Relaxed structures: BaTiO3

Biaxial strain was applied to BaTiO3 in the (11-20) plane. Positive strain is tensile. The atoms and the rest of the lattice relaxed, so that the only stress is the imposed one.

BaTiO3 (R3m), relaxed in TPSS (VASP):
{"group": "R3m", "cell": {"a": 5.667, "c": 6.944}, "sites": [["Ba", "3a", 0, 0, 0.0041], ["O", "9b", 0.0014, 0.5007, 0.0093], ["Ti", "3a", 0, 0, 0.4997]]}

BaTiO3 (R3m), -1.6% biaxial strain in the (11-20) plane, relaxed in r2SCAN (our DFT code):
{"group": "Cm", "cell": {"a": 5.609, "b": 5.72, "c": 3.959, "beta": 90.29}, "sites": [["Ba", "2a", 0.0003, 0, 0.9969], ["O", "2a", 0.0128, 0.5, 0.9862], ["O", "4b", 0.2655, 0.2449, 0.4902], ["Ti", "2a", 0.4876, 0, 0.5046]]}

BaTiO3 (R3m), -1.6% biaxial strain in the (11-20) plane, relaxed in BEEF-vdW (VASP):
{"group": "Cm", "cell": {"a": 5.695, "b": 5.79, "c": 4.015, "beta": 90.47}, "sites": [["Ba", "2a", 0.4986, 0.5, 0.9994], ["O", "2a", 0.0143, 0.5, 0.9817], ["O", "4b", 0.2676, 0.2439, 0.4882], ["Ti", "2a", 0.4836, 0, 0.5107]]}

BaTiO3 (R3m), -1.6% biaxial strain in the (11-20) plane, relaxed in PBEsol (CP2K):
{"group": "Cm", "cell": {"a": 5.608, "b": 5.721, "c": 3.959, "beta": 90.25}, "sites": [["Ba", "2a", 0.0017, 0, 0.9969], ["O", "2a", 0.0125, 0.5, 0.9865], ["O", "4b", 0.2645, 0.2455, 0.4898], ["Ti", "2a", 0.4886, 0, 0.5052]]}

BaTiO3 (R3m), -0.8% biaxial strain in the (11-20) plane, relaxed in r2SCAN (our DFT code):
{"group": "Cm", "cell": {"a": 5.655, "b": 5.7, "c": 3.991, "beta": 90.29}, "sites": [["Ba", "2a", 0.4999, 0.5, 0.9991], ["O", "2a", 0.0126, 0.5, 0.9815], ["O", "4b", 0.2663, 0.2451, 0.4886], ["Ti", "2a", 0.4868, 0, 0.5104]]}

BaTiO3 (R3m), -0.8% biaxial strain in the (11-20) plane, relaxed in PBEsol (our DFT code):
{"group": "Cm", "cell": {"a": 5.602, "b": 5.656, "c": 3.957, "beta": 90.19}, "sites": [["Ba", "2a", 0.0007, 0, 0.9978], ["O", "2a", 0.0122, 0.5, 0.9856], ["O", "4b", 0.2644, 0.2467, 0.4894], ["Ti", "2a", 0.49, 0, 0.506]]}

BaTiO3 (R3m), -0.8% biaxial strain in the (11-20) plane, relaxed in BEEF-vdW (VASP):
{"group": "Cm", "cell": {"a": 5.741, "b": 5.771, "c": 4.048, "beta": 90.47}, "sites": [["Ba", "2a", 0.002, 0, 0.9989], ["O", "2a", 0.4861, 0, 0.022], ["O", "4b", 0.2315, 0.2559, 0.513], ["Ti", "2a", 0.0171, 0.5, 0.485]]}

BaTiO3 (R3m), -0.8% biaxial strain in the (11-20) plane, relaxed in LDA (GPAW):
{"group": "Cm", "cell": {"a": 5.556, "b": 5.618, "c": 3.926, "beta": 90.11}, "sites": [["Ba", "2a", 0.0022, 0, 0.9955], ["O", "2a", 0.011, 0.5, 0.9899], ["O", "4b", 0.2626, 0.2476, 0.4916], ["Ti", "2a", 0.4934, 0, 0.4996]]}

BaTiO3 (R3m), +0.8% biaxial strain in the (11-20) plane, relaxed in r2SCAN (our DFT code):
{"group": "Cm", "cell": {"a": 5.746, "b": 5.662, "c": 4.056, "beta": 90.29}, "sites": [["Ba", "2a", 0.4987, 0.5, 0.0022], ["O", "2a", 0.0122, 0.5, 0.9748], ["O", "4b", 0.2681, 0.2453, 0.4869], ["Ti", "2a", 0.4848, 0, 0.5173]]}

BaTiO3 (R3m), +0.8% biaxial strain in the (11-20) plane, relaxed in PBEsol (our DFT code):
{"group": "Cm", "cell": {"a": 5.693, "b": 5.615, "c": 4.021, "beta": 90.19}, "sites": [["Ba", "2a", 0.4995, 0.5, 0.0016], ["O", "2a", 0.012, 0.5, 0.9782], ["O", "4b", 0.2661, 0.2469, 0.4869], ["Ti", "2a", 0.488, 0, 0.5146]]}

BaTiO3 (R3m), +0.8% biaxial strain in the (11-20) plane, relaxed in BEEF-vdW (VASP):
{"group": "Cm", "cell": {"a": 5.834, "b": 5.737, "c": 4.113, "beta": 90.47}, "sites": [["Ba", "2a", 0.4965, 0.5, 0.0045], ["O", "2a", 0.0135, 0.5, 0.9715], ["O", "4b", 0.2705, 0.2445, 0.4854], ["Ti", "2a", 0.4809, 0, 0.5214]]}

BaTiO3 (R3m), +0.8% biaxial strain in the (11-20) plane, relaxed in LDA (GPAW):
{"group": "Cm", "cell": {"a": 5.646, "b": 5.573, "c": 3.99, "beta": 90.11}, "sites": [["Ba", "2a", 0.0012, 0, 0.0002], ["O", "2a", 0.0109, 0.5, 0.9807], ["O", "4b", 0.2641, 0.2477, 0.4878], ["Ti", "2a", 0.4914, 0, 0.5119]]}

BaTiO3 (R3m), +0.8% biaxial strain in the (11-20) plane, relaxed in TPSS (VASP):
{"group": "Cm", "cell": {"a": 5.715, "b": 5.649, "c": 4.04, "beta": 90.03}, "sites": [["Ba", "2a", 0.0028, 0, 0.9986], ["O", "2a", 0.0095, 0.5, 0.9839], ["O", "4b", 0.2616, 0.2485, 0.4891], ["Ti", "2a", 0.4963, 0, 0.5074]]}

BaTiO3 (R3m), +1.6% biaxial strain in the (11-20) plane, relaxed in r2SCAN (our DFT code):
{"group": "Cm", "cell": {"a": 5.792, "b": 5.646, "c": 4.088, "beta": 90.29}, "sites": [["Ba", "2a", 0.4979, 0.5, 0.0038], ["O", "2a", 0.012, 0.5, 0.9718], ["O", "4b", 0.2691, 0.2454, 0.4863], ["Ti", "2a", 0.4837, 0, 0.5201]]}

BaTiO3 (R3m), +1.6% biaxial strain in the (11-20) plane, relaxed in PBEsol (our DFT code):
{"group": "Cm", "cell": {"a": 5.738, "b": 5.597, "c": 4.053, "beta": 90.19}, "sites": [["Ba", "2a", 0.4987, 0.5, 0.0034], ["O", "2a", 0.0119, 0.5, 0.9751], ["O", "4b", 0.2672, 0.247, 0.486], ["Ti", "2a", 0.4868, 0, 0.5177]]}

BaTiO3 (R3m), +1.6% biaxial strain in the (11-20) plane, relaxed in BEEF-vdW (VASP):
{"group": "Cm", "cell": {"a": 5.88, "b": 5.724, "c": 4.146, "beta": 90.47}, "sites": [["Ba", "2a", 0.4954, 0.5, 0.006], ["O", "2a", 0.0134, 0.5, 0.9689], ["O", "4b", 0.2717, 0.2446, 0.485], ["Ti", "2a", 0.4796, 0, 0.5233]]}

BaTiO3 (R3m), +1.6% biaxial strain in the (11-20) plane, relaxed in LDA (GPAW):
{"group": "Cm", "cell": {"a": 5.691, "b": 5.553, "c": 4.021, "beta": 90.11}, "sites": [["Ba", "2a", 0.0006, 0, 0.0019], ["O", "2a", 0.0109, 0.5, 0.9773], ["O", "4b", 0.265, 0.2477, 0.4868], ["Ti", "2a", 0.4903, 0, 0.5153]]}

BaTiO3 (R3m), +1.6% biaxial strain in the (11-20) plane, relaxed in TPSS (VASP):
{"group": "Cm", "cell": {"a": 5.76, "b": 5.629, "c": 4.072, "beta": 90.03}, "sites": [["Ba", "2a", 0.0023, 0, 0.0004], ["O", "2a", 0.0096, 0.5, 0.9802], ["O", "4b", 0.2624, 0.2485, 0.4879], ["Ti", "2a", 0.4951, 0, 0.5117]]}

BaTiO3 (R3m), +1.6% biaxial strain in the (11-20) plane, other dimensions held, relaxed in r2SCAN (our DFT code):
{"group": "Cm", "cell": {"a": 5.792, "b": 5.68, "c": 4.088, "beta": 90.29}, "sites": [["Ba", "2a", 0.4974, 0.5, 0.0038], ["O", "2a", 0.0124, 0.5, 0.9717], ["O", "4b", 0.2696, 0.2447, 0.4863], ["Ti", "2a", 0.4828, 0, 0.52]]}

BaTiO3 (R3m), +1.6% biaxial strain in the (11-20) plane, other dimensions held, relaxed in PBEsol (our DFT code):
{"group": "Cm", "cell": {"a": 5.738, "b": 5.635, "c": 4.053, "beta": 90.19}, "sites": [["Ba", "2a", 0.4981, 0.5, 0.0033], ["O", "2a", 0.0124, 0.5, 0.9751], ["O", "4b", 0.2679, 0.2463, 0.4862], ["Ti", "2a", 0.4856, 0, 0.5175]]}

BaTiO3 (R3m), +1.6% biaxial strain in the (11-20) plane, other dimensions held, relaxed in BEEF-vdW (VASP):
{"group": "Cm", "cell": {"a": 5.88, "b": 5.754, "c": 4.146, "beta": 90.47}, "sites": [["Ba", "2a", 0.495, 0.5, 0.0061], ["O", "2a", 0.0138, 0.5, 0.9688], ["O", "4b", 0.2721, 0.2439, 0.485], ["Ti", "2a", 0.4789, 0, 0.5232]]}

BaTiO3 (R3m), +1.6% biaxial strain in the (11-20) plane, other dimensions held, relaxed in LDA (GPAW):
{"group": "Cm", "cell": {"a": 5.691, "b": 5.594, "c": 4.021, "beta": 90.11}, "sites": [["Ba", "2a", 0.4999, 0.5, 0.0017], ["O", "2a", 0.0114, 0.5, 0.9775], ["O", "4b", 0.2658, 0.247, 0.487], ["Ti", "2a", 0.4889, 0, 0.5148]]}

BaTiO3 (R3m), +1.6% biaxial strain in the (11-20) plane, other dimensions held, relaxed in TPSS (VASP):
{"group": "Cm", "cell": {"a": 5.76, "b": 5.667, "c": 4.072, "beta": 90.03}, "sites": [["Ba", "2a", 0.0014, 0, 0.0004], ["O", "2a", 0.0103, 0.5, 0.9804], ["O", "4b", 0.2635, 0.2479, 0.488], ["Ti", "2a", 0.493, 0, 0.5114]]}
